Computed properties of Lu2GaBiO6 (P-6m2)

This crystal was derived from Lu2GaAlO6 (P-6m2; itself made from InGaO3 by substitution) by replacing Al by Bi.

How was it computed?
The geometry is from LDA (VASP, 520 eV cutoff) under symmetry constraints. Single-point runs followed with the hybrid PBE0@PBE (GPAW). Values from the machine-learned potential MACE-MPA-0+D3(BJ) follow a separate relaxation.

Computing times, on virtual CPUs of a shared server
Method | k-points | One run
LDA (VASP) | 9×9×2 | not given
revTPSS (VASP) | 9×9×2 | not given
PBE0@PBE (GPAW) | 5×5×1 | 1.9 min on 4 CPUs
MACE-MPA-0+D3(BJ) | n/a | under 1 s on 1 CPU
One run is the wall time to compute the 10-atom cell from scratch, at fixed geometry with those k-points, plus any analysis of its bands, orbitals and charges, which differs between methods.

A machine-learned potential finds that this structure, once disturbed, distorts and gains at least 75 meV per atom. The PBE0@PBE k-mesh misses a band edge, which was reached by a step of 0.46 eV along the LDA bands. Spin-orbit coupling is left out of the properties listed below, though the crystal holds Bi.

Where are the atoms?
The crystal is hexagonal (P-6m2). Its primitive cell in fractional coordinates:
a, b, c = 3.644, 3.644, 11.825 Å; α, β, γ = 90°, 90°, 120°
O 0.3333 0.6667 0.1976
O 0.6667 0.3333 0.6532
O 0.6667 0.3333 0.3468
O 0.3333 0.6667 0.8024
O 0 0 0
O 0 0 0.5
Bi 0.3333 0.6667 0
Ga 0.6667 0.3333 0.5
Lu 0 0 0.2774
Lu 0 0 0.7226

What is known of its stability?
At 0 K, MACE-MPA-0+D3(BJ) finds it unstable, with imaginary vibration at the zone centre (down to 177i cm⁻¹).

What does the calculation predict?
Property | LDA | PBE0@PBE | MACE-MPA-0+D3(BJ)
Band gap (eV) | 1.35 | 2.84 | n/a
Formation energy (eV/atom) | −2.749 | n/a | −2.705
Volume per atom (Å³) | 13.60 | n/a | 13.87
Bulk modulus (GPa) | n/a | n/a | 155

In LDA the gap is indirect; the valence edge is mainly O p and Bi s; the conduction edge is mainly O p, Ga s and O s.